Relaxed structures from a DFT study of interstitial N in TiO2 (I41/amd)

They can include metastable forms and reference structures, such as a clean host or a free molecule. Learned potentials proposed many of the starting structures, and made any amorphous part.

A periodic cell (NO48Ti24, charge -3), relaxed in r2SCAN:
73
Lattice="0 0 9.58 -7.5551 7.5551 0 -9.4438 -1.8888 4.79" pbc="T T T"
Ti -3.904 2.826 1.222
Ti -7.45 6.59 1.251
O -5.718 2.748 1.587
O -9.419 6.569 1.554
O -7.646 2.926 3.099
O -3.84 2.775 3.176
O -7.531 6.609 3.204
O -11.348 6.677 3.178
Ti -5.794 2.828 3.517
Ti -9.404 6.667 3.506
Ti -5.673 -0.981 3.612
Ti -9.507 2.807 3.612
O -1.834 0.985 3.932
O -9.5 4.739 3.926
O -9.451 0.93 4.033
O -5.76 0.934 4.006
O -13.203 4.73 4.037
O -5.671 4.706 3.988
O -9.51 6.663 5.424
O -5.515 -0.965 5.598
O -9.457 -0.919 5.632
O -13.307 2.838 5.627
O -9.417 2.83 5.572
O -5.68 2.808 5.571
Ti -9.457 4.776 5.876
Ti -9.459 0.958 6.03
Ti -5.645 0.957 5.975
Ti -1.898 0.957 5.962
Ti -5.726 4.704 6.03
Ti -13.108 4.728 6.126
O -7.532 0.904 6.398
O -11.348 0.985 6.398
O -3.76 0.958 6.402
O -7.594 4.558 6.369
O -15.021 4.859 6.447
O -11.233 4.49 6.509
O -9.373 5.576 7.606
O -5.619 0.784 7.959
O -1.889 0.955 7.98
O -9.439 1.055 7.995
O -13.179 4.753 8.039
O -5.705 4.821 7.962
Ti -11.377 0.998 8.344
Ti -3.757 0.899 8.421
Ti -7.496 0.98 8.377
Ti -14.985 4.715 8.422
Ti -7.769 4.78 8.379
Ti -10.8 4.655 8.552
O -7.194 2.772 8.707
O -7.564 -0.947 8.831
O -11.519 2.81 8.823
O -3.861 2.818 8.806
O -11.297 6.585 8.871
O -7.488 6.657 8.871
N -9.207 3.901 9.262
O -11.408 0.907 10.353
O -3.758 0.937 10.391
O -7.657 0.969 10.357
O -15.124 4.7 10.404
O -11.41 4.697 10.508
O -7.248 4.778 10.473
Ti -7.878 2.962 10.559
Ti -7.589 -0.897 10.768
Ti -11.443 2.812 10.801
Ti -11.355 6.596 10.798
O -9.463 -0.978 11.204
O -5.699 -0.919 11.193
O -13.274 2.739 11.222
O -9.594 2.552 11.297
O -7.566 -0.941 12.785
O -11.415 2.841 12.832
Ti -9.444 -0.95 13.218
Ti -13.322 2.833 13.228

A periodic cell (NO48Ti24, charge -1), relaxed in r2SCAN:
73
Lattice="0 0 9.58 -7.5551 7.5551 0 -9.4438 -1.8888 4.79" pbc="T T T"
Ti -3.761 2.805 1.204
Ti -7.557 6.608 1.209
O -5.653 2.845 1.616
O -9.403 6.574 1.659
O -7.537 2.821 3.191
O -3.759 2.845 3.201
O -11.309 6.603 3.204
O -7.52 6.615 3.203
Ti -5.647 -0.965 3.616
Ti -9.425 2.828 3.602
Ti -5.647 2.819 3.6
Ti -9.419 6.609 3.606
O -5.653 0.934 4.01
O -1.872 0.938 4.003
O -9.367 0.95 4.019
O -13.189 4.703 4.009
O -9.418 4.712 4.013
O -5.707 4.697 4.021
O -9.455 -0.95 5.579
O -5.68 -0.956 5.617
O -13.192 2.821 5.58
O -9.455 2.829 5.591
O -5.63 2.821 5.589
O -9.389 6.606 5.611
Ti -9.428 0.94 5.998
Ti -5.658 0.934 6.003
Ti -1.857 0.945 5.997
Ti -13.221 4.699 6.001
Ti -9.42 4.718 6.003
Ti -5.648 4.708 5.997
O -3.76 0.831 6.422
O -11.316 0.934 6.406
O -7.55 0.916 6.39
O -15.103 4.737 6.386
O -7.526 4.732 6.394
O -11.317 4.813 6.43
O -5.676 1.122 7.946
O -1.836 1.139 7.944
O -13.228 4.509 7.946
O -9.39 4.543 7.947
O -9.417 0.925 7.985
O -5.65 4.712 7.993
Ti -7.514 0.941 8.392
Ti -3.741 0.899 8.388
Ti -11.307 0.95 8.392
Ti -15.071 4.699 8.384
Ti -11.3 4.741 8.388
Ti -7.548 4.708 8.394
O -7.452 -0.957 8.79
O -11.264 2.828 8.802
O -7.545 2.822 8.821
O -3.735 2.815 8.808
N -10.654 6.604 8.844
O -7.633 6.603 8.785
O -12.11 6.604 8.856
O -11.339 0.936 10.367
O -7.536 0.931 10.382
O -3.806 0.95 10.412
O -15.059 4.71 10.37
O -11.385 4.695 10.41
O -7.524 4.721 10.377
Ti -7.523 -0.961 10.791
Ti -11.322 2.836 10.782
Ti -7.54 2.822 10.787
Ti -11.327 6.596 10.775
O -9.413 -0.976 11.174
O -13.209 2.796 11.198
O -9.428 2.83 11.191
O -5.682 -0.943 11.26
O -7.554 -0.979 12.795
O -11.308 2.813 12.774
Ti -9.434 -0.943 13.178
Ti -13.204 2.799 13.187

A periodic cell (NO48Ti24, charge +1), relaxed in r2SCAN:
73
Lattice="0 0 9.58 -7.5551 7.5551 0 -9.4438 -1.8888 4.79" pbc="T T T"
Ti -3.775 2.892 1.216
Ti -7.568 6.61 1.219
O -5.657 2.854 1.603
O -9.387 6.881 1.783
O -7.546 2.816 3.168
O -3.765 2.805 3.175
O -7.497 6.548 3.235
O -11.328 6.644 3.309
Ti -5.727 -0.907 3.639
Ti -9.437 2.808 3.567
Ti -5.671 2.849 3.596
Ti -9.364 6.598 3.649
O -9.416 4.713 3.945
O -9.47 0.921 3.973
O -5.698 0.967 4.029
O -13.218 4.739 3.972
O -5.649 4.716 4.003
O -1.838 0.954 4.064
O -13.231 2.838 5.546
O -9.39 2.806 5.526
O -9.39 -0.938 5.576
O -5.683 -0.93 5.611
O -5.633 2.851 5.597
O -9.431 6.597 5.631
Ti -13.273 4.746 5.948
Ti -9.356 4.677 5.925
Ti -9.417 0.928 5.975
Ti -1.879 0.891 6.027
Ti -5.664 0.976 6.001
Ti -5.63 4.746 5.967
O -11.317 4.698 6.274
O -7.498 4.803 6.342
O -11.319 0.959 6.405
O -7.546 0.973 6.41
O -3.774 0.958 6.401
O -15.132 4.751 6.369
O -9.369 4.442 7.811
O -13.226 4.594 7.888
O -5.649 0.906 7.992
O -1.912 0.861 8.016
O -9.432 0.951 7.976
O -5.654 4.728 7.963
Ti -11.314 4.532 8.137
Ti -11.307 0.888 8.367
Ti -7.544 0.948 8.395
Ti -3.782 1.049 8.368
Ti -15.072 4.734 8.387
Ti -7.543 4.71 8.358
O -7.515 -0.941 8.794
O -11.336 2.797 8.825
O -7.456 2.831 8.798
O -3.769 2.848 8.753
O -11.513 6.453 8.771
O -7.623 6.58 8.802
N -10.561 5.676 9.582
O -3.767 0.989 10.339
O -11.33 0.937 10.422
O -7.615 0.957 10.374
O -7.614 4.736 10.369
O -15.029 4.753 10.365
O -11.496 4.898 10.391
Ti -7.549 -0.927 10.793
Ti -11.319 2.726 10.794
Ti -7.546 2.845 10.769
Ti -3.782 -0.747 11.026
O -9.445 -0.945 11.207
O -13.19 2.897 11.173
O -9.454 2.888 11.152
O -5.696 -0.772 11.27
O -7.578 -1.002 12.798
O -11.322 2.827 12.765
Ti -13.221 2.884 13.147
Ti -9.458 -0.968 13.186

A periodic cell (NO48Ti24, charge +3), relaxed in r2SCAN:
73
Lattice="0 0 9.58 -7.5551 7.5551 0 -9.4438 -1.8888 4.79" pbc="T T T"
Ti -3.901 2.854 1.166
Ti -7.552 6.414 1.245
O -5.718 2.9 1.616
O -9.411 6.752 1.569
O -11.309 6.605 3.136
O -7.594 2.765 3.191
O -3.804 2.842 3.201
O -7.551 6.582 3.198
Ti -5.622 -0.964 3.572
Ti -5.712 2.828 3.61
Ti -9.48 2.894 3.558
Ti -9.44 6.646 3.558
O -5.627 0.937 3.962
O -1.837 0.983 3.973
O -13.271 4.725 3.989
O -9.449 4.743 3.967
O -5.677 4.699 4.027
O -9.541 0.876 4.096
O -5.435 -0.959 5.548
O -9.505 6.66 5.548
O -13.168 2.825 5.561
O -5.805 2.799 5.591
O -9.395 2.925 5.581
O -9.122 -0.865 5.942
N -7.866 -0.655 5.855
Ti -5.463 0.928 5.913
Ti -1.864 0.995 5.934
O -7.619 0.583 5.973
Ti -9.713 1.216 5.987
Ti -13.201 4.702 5.981
Ti -5.688 4.68 6.006
Ti -9.464 4.842 5.996
O -11.428 0.916 6.381
O -3.728 1.065 6.371
O -15.095 4.529 6.42
O -11.318 4.655 6.398
O -7.573 4.788 6.409
O -5.789 0.926 7.822
O -9.369 1.035 7.863
O -1.916 0.943 7.964
O -13.22 4.765 7.97
O -9.446 4.824 7.974
O -5.695 4.756 7.986
Ti -11.412 0.982 8.401
Ti -3.793 0.961 8.388
Ti -15.092 4.675 8.385
Ti -11.339 4.742 8.373
Ti -7.57 4.736 8.357
Ti -7.573 0.953 8.534
O -7.581 -0.96 8.787
O -3.881 2.837 8.775
O -11.329 2.856 8.776
O -7.553 2.858 8.787
O -11.37 6.643 8.761
O -7.534 6.721 8.908
O -11.309 0.969 10.344
O -3.846 0.965 10.342
O -7.558 0.936 10.382
O -15.092 4.694 10.392
O -11.299 4.741 10.367
O -7.667 4.677 10.383
Ti -11.299 6.634 10.743
Ti -7.464 -1.043 10.766
Ti -7.601 2.807 10.804
Ti -11.371 2.876 10.77
O -9.438 -0.95 11.154
O -5.642 -0.954 11.151
O -13.239 2.793 11.172
O -9.468 2.815 11.196
O -7.541 -0.913 12.749
O -11.356 2.835 12.765
Ti -9.461 -0.931 13.002
Ti -13.242 2.846 13.165

A periodic cell (NO48Ti24, charge +5), relaxed in r2SCAN:
73
Lattice="0 0 9.58 -7.5551 7.5551 0 -9.4438 -1.8888 4.79" pbc="T T T"
Ti -3.895 2.744 1.161
Ti -7.511 6.388 1.221
O -9.373 6.82 1.542
O -5.719 2.923 1.621
O -11.281 6.583 3.117
O -7.583 2.702 3.219
O -3.815 2.811 3.18
O -7.534 6.635 3.168
Ti -5.623 -0.969 3.376
Ti -9.486 2.905 3.574
Ti -5.7 2.879 3.573
Ti -9.402 6.66 3.55
O -9.397 4.729 3.942
O -1.842 0.979 3.971
O -5.729 4.69 4.032
O -9.528 0.822 4.126
O -5.59 0.821 4.085
O -13.209 4.837 4.143
O -9.381 6.644 5.521
O -13.054 2.75 5.578
O -9.598 2.917 5.591
O -5.608 2.879 5.611
O -8.693 -0.927 5.906
O -6.439 -0.917 5.893
N -7.575 -0.383 5.919
Ti -1.87 0.979 5.917
O -7.58 0.889 5.969
Ti -5.43 1.147 5.951
Ti -9.744 1.183 5.976
Ti -13.22 4.471 6.021
Ti -9.486 4.846 5.982
Ti -5.698 4.789 6.043
O -11.432 0.77 6.383
O -3.733 0.776 6.35
O -15.098 4.363 6.428
O -7.571 4.69 6.404
O -11.372 4.898 6.371
O -9.367 1.006 7.85
O -5.776 0.971 7.83
O -1.925 0.973 7.94
O -9.459 4.796 7.939
O -13.23 4.698 7.994
O -5.69 4.842 8.009
Ti -7.593 4.722 8.346
Ti -3.781 0.916 8.371
Ti -11.411 0.974 8.397
Ti -15.103 4.676 8.38
Ti -11.347 4.745 8.36
Ti -7.572 0.99 8.533
O -7.543 -0.943 8.745
O -3.884 2.838 8.743
O -11.315 2.842 8.756
O -7.54 2.873 8.798
O -11.353 6.623 8.76
O -7.553 6.736 8.912
O -3.898 0.929 10.321
O -11.426 0.956 10.349
O -7.543 0.943 10.378
O -15.149 4.721 10.365
O -11.242 4.73 10.356
O -7.742 4.667 10.386
Ti -7.511 -0.995 10.719
Ti -11.2 6.586 10.73
Ti -7.617 2.809 10.827
Ti -11.358 2.859 10.756
O -5.637 -0.996 11.107
O -9.441 -0.91 11.121
O -9.475 2.756 11.208
O -13.233 2.898 11.2
O -7.545 -0.918 12.703
O -11.356 2.845 12.764
Ti -9.464 -0.933 12.978
Ti -13.22 2.813 13.139

A periodic cell (NO48Ti24, charge -2, atomic moments summing to 0.7 μB), relaxed in r2SCAN:
73
Lattice="0 0 9.58 -7.5551 7.5551 0 -9.4438 -1.8888 4.79" pbc="T T T"
Ti -3.9 2.832 1.208
Ti -7.473 6.606 1.259
O -5.722 2.768 1.579
O -9.42 6.577 1.561
O -7.633 2.929 3.128
O -3.841 2.786 3.165
O -7.53 6.617 3.206
O -11.343 6.661 3.178
Ti -5.775 2.834 3.524
Ti -9.409 6.662 3.522
Ti -5.673 -0.967 3.612
Ti -9.494 2.805 3.636
O -1.861 0.977 3.942
O -9.486 4.74 3.937
O -5.742 0.944 4
O -13.217 4.736 4.032
O -5.657 4.715 3.991
O -9.467 0.928 4.052
O -9.47 6.66 5.461
O -5.546 -0.952 5.593
O -9.454 -0.93 5.625
O -13.293 2.837 5.611
O -9.417 2.837 5.603
O -5.688 2.82 5.57
Ti -9.44 4.775 5.874
Ti -9.464 0.946 6.031
Ti -5.655 0.966 5.973
Ti -1.897 0.963 5.965
Ti -5.705 4.708 6.025
Ti -13.139 4.736 6.088
O -7.541 0.902 6.394
O -11.352 0.973 6.392
O -3.765 0.96 6.396
O -7.58 4.622 6.379
O -11.258 4.544 6.47
O -15.026 4.837 6.452
O -9.408 5.42 7.687
O -5.633 0.845 7.96
O -1.888 0.92 7.974
O -9.448 1.018 7.999
O -13.157 4.75 8.033
O -5.686 4.786 7.965
Ti -11.386 0.982 8.333
Ti -3.767 0.921 8.403
Ti -7.519 0.955 8.37
Ti -14.983 4.712 8.42
Ti -7.712 4.774 8.404
Ti -10.978 4.689 8.49
O -7.306 2.796 8.687
O -7.551 -0.944 8.819
O -11.488 2.817 8.788
O -3.823 2.822 8.794
O -11.343 6.587 8.848
O -7.477 6.647 8.851
N -9.206 3.857 9.375
O -11.411 0.921 10.343
O -7.612 0.964 10.349
O -3.766 0.934 10.378
O -15.112 4.711 10.4
O -11.38 4.702 10.467
O -7.294 4.782 10.466
Ti -7.839 2.918 10.622
Ti -7.579 -0.906 10.772
Ti -11.397 2.806 10.798
Ti -11.357 6.608 10.798
O -9.457 -0.943 11.198
O -5.689 -0.927 11.194
O -13.246 2.764 11.208
O -9.563 2.477 11.341
O -7.565 -0.927 12.78
O -11.394 2.874 12.817
Ti -9.443 -0.95 13.207
Ti -13.292 2.843 13.214

A periodic cell (NO48Ti24, atomic moments summing to 0.8 μB), relaxed in r2SCAN:
73
Lattice="0 0 9.58 -7.5551 7.5551 0 -9.4438 -1.8888 4.79" pbc="T T T"
Ti -3.761 2.809 1.223
Ti -7.545 6.606 1.205
O -5.647 2.815 1.612
O -9.416 6.598 1.667
O -7.535 2.822 3.194
O -3.759 2.831 3.199
O -11.313 6.597 3.234
O -7.52 6.613 3.209
Ti -5.702 -0.947 3.646
Ti -9.419 2.817 3.605
Ti -5.653 2.829 3.602
Ti -9.371 6.592 3.643
O -9.367 0.946 4.018
O -5.658 0.935 4.012
O -1.869 0.937 4.012
O -13.197 4.706 4.014
O -9.409 4.71 4.013
O -5.706 4.698 4.019
O -9.457 -0.954 5.577
O -5.682 -0.955 5.618
O -13.2 2.813 5.59
O -9.459 2.823 5.59
O -5.62 2.826 5.59
O -9.398 6.604 5.615
Ti -9.426 0.935 5.998
Ti -5.661 0.947 6.005
Ti -1.86 0.953 6.008
Ti -13.217 4.694 6.006
Ti -9.415 4.704 6.006
Ti -5.649 4.714 5.998
O -3.761 0.843 6.421
O -11.319 0.917 6.408
O -7.551 0.912 6.392
O -15.11 4.747 6.387
O -7.525 4.739 6.393
O -11.321 4.797 6.425
O -5.68 1.142 7.948
O -1.836 1.157 7.945
O -13.234 4.49 7.944
O -9.39 4.517 7.943
O -9.42 0.93 7.988
O -5.649 4.706 7.992
Ti -11.303 0.916 8.395
Ti -7.522 0.946 8.394
Ti -3.762 0.993 8.381
Ti -11.308 4.646 8.38
Ti -15.066 4.702 8.391
Ti -7.549 4.703 8.394
O -12.051 6.595 8.701
N -10.7 6.601 8.69
O -7.443 -0.955 8.787
O -11.279 2.809 8.816
O -7.543 2.823 8.826
O -3.733 2.833 8.818
O -7.641 6.6 8.786
O -11.335 0.944 10.381
O -7.544 0.928 10.384
O -3.782 0.898 10.374
O -15.057 4.714 10.368
O -11.338 4.749 10.373
O -7.526 4.722 10.382
Ti -7.532 -0.958 10.784
Ti -11.318 2.837 10.803
Ti -7.541 2.823 10.787
Ti -11.321 6.599 10.936
O -9.41 -0.989 11.173
O -13.203 2.835 11.198
O -9.429 2.835 11.192
O -5.666 -0.947 11.252
O -7.554 -0.974 12.794
O -11.309 2.827 12.776
Ti -9.45 -0.947 13.182
Ti -13.211 2.835 13.188

A periodic cell (NO48Ti24, charge +2, atomic moments summing to 0.8 μB), relaxed in r2SCAN:
73
Lattice="0 0 9.58 -7.5551 7.5551 0 -9.4438 -1.8888 4.79" pbc="T T T"
Ti -3.875 2.858 1.171
Ti -7.564 6.457 1.235
O -5.71 2.886 1.599
O -9.423 6.737 1.579
O -11.321 6.606 3.142
O -7.585 2.799 3.172
O -3.803 2.833 3.185
O -7.563 6.569 3.205
Ti -5.63 -0.945 3.585
Ti -5.701 2.829 3.598
Ti -9.462 2.871 3.562
Ti -9.446 6.642 3.575
O -5.654 0.941 3.969
O -1.847 0.974 3.992
O -13.293 4.735 3.997
O -9.46 4.74 3.983
O -5.66 4.701 4.022
O -9.522 0.921 4.054
O -5.404 -0.95 5.554
O -13.163 2.833 5.564
O -5.785 2.808 5.589
O -9.387 2.896 5.586
O -9.503 6.651 5.567
O -9.198 -0.879 5.843
N -7.837 -0.691 5.809
Ti -5.514 0.935 5.945
Ti -1.859 0.983 5.974
Ti -9.655 1.153 5.995
Ti -13.218 4.72 5.983
Ti -5.685 4.694 5.999
Ti -9.467 4.812 5.99
O -7.616 0.625 6.138
O -11.401 0.907 6.373
O -3.74 1.061 6.383
O -15.108 4.491 6.418
O -11.327 4.646 6.397
O -7.572 4.785 6.401
O -5.74 0.942 7.87
O -9.432 1.064 7.916
O -1.899 0.944 7.984
O -5.689 4.743 7.981
O -13.23 4.792 7.965
O -9.453 4.796 7.971
Ti -11.385 0.97 8.405
Ti -3.779 0.965 8.392
Ti -15.108 4.683 8.372
Ti -11.344 4.738 8.369
Ti -7.568 4.735 8.354
Ti -7.58 0.934 8.452
O -7.604 -0.958 8.761
O -7.548 2.85 8.764
O -3.847 2.846 8.776
O -11.373 2.857 8.783
O -11.356 6.638 8.763
O -7.526 6.685 8.878
O -7.561 0.934 10.333
O -3.833 0.967 10.347
O -11.316 0.965 10.352
O -15.102 4.705 10.375
O -11.295 4.741 10.366
O -7.676 4.687 10.371
Ti -11.312 6.635 10.744
Ti -7.485 -1.015 10.754
Ti -7.596 2.807 10.771
Ti -11.367 2.873 10.771
O -5.647 -0.947 11.143
O -9.44 -0.941 11.191
O -13.238 2.81 11.174
O -9.464 2.802 11.187
O -7.536 -0.913 12.705
O -11.353 2.86 12.761
Ti -9.425 -0.921 13.078
Ti -13.235 2.852 13.17

A periodic cell (NO48Ti24, charge +4, atomic moments summing to 0.8 μB), relaxed in r2SCAN:
73
Lattice="0 0 9.58 -7.5551 7.5551 0 -9.4438 -1.8888 4.79" pbc="T T T"
Ti -3.864 2.766 1.166
Ti -7.514 6.44 1.211
O -5.704 2.9 1.613
O -9.388 6.796 1.554
O -11.299 6.587 3.14
O -7.575 2.729 3.199
O -3.795 2.836 3.172
O -7.543 6.625 3.171
Ti -5.656 -0.955 3.426
Ti -9.473 2.882 3.559
Ti -5.682 2.858 3.564
Ti -9.416 6.65 3.56
O -5.564 0.876 4.045
O -1.86 0.971 3.987
O -9.415 4.728 3.964
O -5.708 4.689 4.036
O -9.546 0.887 4.072
O -13.188 4.805 4.094
O -9.388 6.642 5.538
O -13.094 2.779 5.583
O -9.555 2.898 5.601
O -5.658 2.855 5.616
O -8.745 -0.939 5.71
O -6.384 -0.931 5.718
Ti -1.872 0.974 5.948
Ti -5.479 1.11 5.945
Ti -9.686 1.151 5.959
Ti -13.232 4.529 6.008
Ti -9.487 4.832 5.976
Ti -5.699 4.772 6.037
N -7.574 -0.46 6.099
O -7.578 0.872 6.078
O -11.399 0.78 6.367
O -3.751 0.8 6.353
O -15.104 4.416 6.432
O -7.576 4.709 6.402
O -11.377 4.897 6.367
O -9.397 0.983 7.878
O -5.744 0.953 7.864
O -9.468 4.763 7.941
O -1.918 0.981 7.955
O -13.231 4.706 7.989
O -5.689 4.822 8.003
Ti -7.598 4.734 8.346
Ti -3.793 0.923 8.379
Ti -11.373 0.962 8.396
Ti -15.108 4.671 8.383
Ti -11.351 4.744 8.367
Ti -7.571 0.975 8.494
O -7.55 -0.957 8.774
O -11.32 2.842 8.763
O -3.857 2.843 8.757
O -7.549 2.863 8.783
O -11.339 6.623 8.774
O -7.599 6.703 8.869
O -3.889 0.935 10.332
O -7.555 0.947 10.356
O -11.394 0.953 10.353
O -15.144 4.715 10.379
O -11.275 4.734 10.361
O -7.686 4.689 10.38
Ti -7.524 -0.99 10.725
Ti -7.601 2.818 10.799
Ti -11.359 2.856 10.755
Ti -11.232 6.595 10.75
O -5.65 -0.979 11.139
O -9.442 -0.918 11.153
O -9.465 2.79 11.194
O -13.235 2.87 11.192
O -7.551 -0.904 12.704
O -11.352 2.851 12.754
Ti -9.447 -0.924 13.027
Ti -13.218 2.831 13.145

A periodic cell (NO48Ti24, charge +5), relaxed in r2SCAN:
73
Lattice="0 0 9.58 -7.5551 7.5551 0 -9.4438 -1.8888 4.79" pbc="T T T"
Ti -3.666 3.031 1.114
Ti -7.405 6.564 1.144
O -5.603 2.523 1.623
Ti -4.515 0.687 2.277
O -7.664 6.539 3.042
O -3.763 2.484 3.068
O -7.522 2.919 3.149
O -3.754 -0.669 3.27
Ti -9.408 2.772 3.558
Ti -5.725 2.936 3.628
Ti -5.894 -1.082 3.678
Ti -9.505 6.522 3.718
O -5.698 0.927 3.939
O -5.539 4.756 3.928
O -9.352 0.89 3.972
O -1.753 0.905 4.003
O -12.999 4.72 3.975
O -9.533 4.673 3.961
O -9.324 2.782 5.521
O -13.385 2.902 5.545
O -9.545 -0.987 5.596
O -5.705 -0.952 5.58
O -5.622 2.848 5.556
O -9.484 6.537 5.587
Ti -9.373 0.898 5.954
Ti -1.879 0.864 5.993
Ti -5.627 0.962 5.98
Ti -9.331 4.589 5.969
Ti -13.189 4.762 6.014
Ti -5.603 4.772 5.964
O -11.32 4.531 6.335
O -7.508 4.734 6.337
O -7.514 0.934 6.384
O -3.769 0.947 6.385
O -11.301 1.119 6.376
O -15.095 4.764 6.355
O -9.427 0.948 7.945
O -9.428 4.534 7.933
O -5.626 4.811 7.915
O -5.612 0.791 7.985
O -1.927 0.92 7.964
O -13.196 4.839 7.957
Ti -11.35 4.451 8.179
Ti -11.255 0.833 8.34
Ti -7.519 4.696 8.342
Ti -7.529 0.949 8.358
Ti -3.78 1.105 8.381
Ti -15.162 4.782 8.376
O -3.815 2.897 8.718
O -7.61 -0.95 8.776
O -11.444 2.763 8.829
O -7.403 2.811 8.75
O -7.674 6.551 8.776
O -10.893 6.396 8.997
N -10.563 5.891 10.129
O -7.69 0.938 10.326
O -3.602 1.035 10.314
O -15.106 4.741 10.321
O -7.473 4.68 10.34
O -11.327 0.87 10.372
O -11.19 4.837 10.42
Ti -7.5 2.804 10.727
Ti -7.627 -0.914 10.759
Ti -11.253 2.606 10.823
O -9.695 6.379 10.854
O -9.41 2.842 11.137
O -13.151 2.958 11.14
O -9.466 -0.956 11.204
O -5.764 -0.58 11.314
O -11.298 2.671 12.747
O -7.637 -1.206 12.801
Ti -13.198 2.915 13.067
Ti -9.533 -0.994 13.201

A periodic cell (NO48Ti24, charge +2, atomic moments summing to 0.8 μB), relaxed in r2SCAN:
73
Lattice="0 0 9.58 -7.5551 7.5551 0 -9.4438 -1.8888 4.79" pbc="T T T"
Ti -3.77 2.809 1.196
Ti -7.556 6.632 1.238
O -9.46 6.671 1.6
O -5.74 2.809 1.71
O -3.738 2.765 3.198
O -11.336 6.568 3.214
O -7.55 6.753 3.178
O -7.625 3.183 3.45
Ti -5.688 -0.953 3.608
Ti -9.659 2.624 3.564
Ti -5.511 2.822 3.634
Ti -9.475 6.766 3.563
O -9.253 4.652 3.723
N -7.898 4.429 3.926
O -9.404 0.882 3.986
O -5.732 0.95 3.996
O -1.909 0.977 4.007
O -13.227 4.716 4.027
O -5.443 4.723 4.015
O -9.498 2.849 5.521
O -9.436 6.537 5.504
O -9.426 -0.939 5.584
O -5.698 -0.941 5.59
O -13.262 2.815 5.616
O -5.662 2.833 5.602
Ti -9.424 0.923 6.019
Ti -5.679 0.944 5.995
Ti -1.902 0.932 6.016
Ti -13.218 4.734 6
Ti -5.653 4.726 5.989
Ti -9.418 4.692 6.079
O -3.784 0.909 6.397
O -11.332 0.951 6.398
O -7.559 0.971 6.417
O -15.114 4.672 6.407
O -11.331 4.721 6.394
O -7.541 4.702 6.494
O -9.435 0.939 7.986
O -5.664 0.949 7.986
O -1.895 0.929 7.978
O -9.455 4.688 7.975
O -5.675 4.711 8.02
O -13.216 4.786 7.982
Ti -7.521 0.881 8.407
Ti -3.781 0.945 8.396
Ti -11.282 0.994 8.396
Ti -15.109 4.7 8.381
Ti -7.552 4.732 8.421
Ti -11.372 4.762 8.382
O -7.506 -0.954 8.796
O -11.367 2.839 8.798
O -7.545 2.828 8.832
O -3.77 2.823 8.815
O -11.312 6.61 8.805
O -7.568 6.592 8.809
O -11.352 0.933 10.383
O -7.556 0.918 10.392
O -3.829 0.936 10.385
O -15.183 4.704 10.369
O -11.297 4.709 10.379
O -7.62 4.72 10.43
Ti -7.574 2.833 10.699
Ti -7.552 -0.966 10.789
Ti -11.382 2.838 10.755
Ti -11.342 6.596 10.79
O -9.459 -0.974 11.188
O -5.671 -0.985 11.2
O -9.434 2.706 11.233
O -13.234 2.846 11.212
O -7.563 -0.991 12.767
O -11.4 2.851 12.786
Ti -9.441 -1.023 13.157
Ti -13.306 2.841 13.234

A periodic cell (NO48Ti24, charge +2, atomic moments summing to 0.8 μB), relaxed in r2SCAN:
73
Lattice="0 0 9.58 -7.5551 7.5551 0 -9.4438 -1.8888 4.79" pbc="T T T"
Ti -3.808 2.814 1.246
Ti -7.557 6.616 1.166
O -5.696 2.78 1.518
O -9.434 6.584 1.58
O -7.585 2.843 3.146
O -3.802 2.845 3.114
O -11.325 6.599 3.153
O -7.547 6.669 3.159
Ti -5.748 2.914 3.513
Ti -5.641 -0.884 3.567
Ti -9.487 2.819 3.561
Ti -9.416 6.579 3.558
O -5.683 4.764 3.907
O -9.372 0.938 3.982
O -1.935 0.929 3.973
O -5.649 0.97 3.989
O -9.469 4.706 3.955
O -13.16 4.76 3.951
O -13.23 2.736 5.43
O -5.67 2.892 5.423
O -9.444 6.597 5.549
O -9.373 -0.935 5.56
O -5.686 -0.935 5.562
O -9.434 2.82 5.55
Ti -9.434 0.947 5.94
Ti -1.879 0.922 5.933
Ti -5.64 1.036 5.897
Ti -9.446 4.706 5.949
Ti -5.699 4.772 5.937
Ti -13.217 4.763 5.95
O -11.312 0.954 6.348
O -15.096 4.691 6.343
O -3.806 0.863 6.442
O -11.342 4.655 6.351
O -7.566 4.702 6.358
O -7.466 1.011 6.474
N -5.358 2.366 7.919
O -13.209 4.705 7.919
O -9.46 4.719 7.931
O -5.699 4.878 7.927
O -9.485 0.871 7.959
O -1.819 1.022 7.959
Ti -11.367 0.901 8.34
O -5.592 1.054 8.292
Ti -11.332 4.611 8.332
Ti -15.095 4.748 8.316
Ti -3.548 0.712 8.413
Ti -7.711 0.932 8.412
Ti -7.58 4.737 8.354
O -4.182 2.739 8.479
O -7.456 -0.916 8.746
O -11.324 2.785 8.767
O -7.66 2.843 8.78
O -11.309 6.52 8.763
O -7.62 6.625 8.768
O -11.38 0.912 10.335
O -3.638 0.963 10.298
O -15.107 4.742 10.307
O -7.544 4.73 10.343
O -7.67 0.945 10.372
O -11.376 4.691 10.358
Ti -7.548 -0.936 10.74
Ti -7.61 2.853 10.734
Ti -11.37 2.783 10.767
Ti -11.332 6.531 10.792
O -5.648 -0.852 11.15
O -13.256 2.845 11.134
O -9.437 -0.971 11.151
O -9.49 2.861 11.171
O -7.519 -0.982 12.726
O -11.381 2.689 12.751
Ti -13.261 2.981 13.106
Ti -9.358 -0.954 13.15
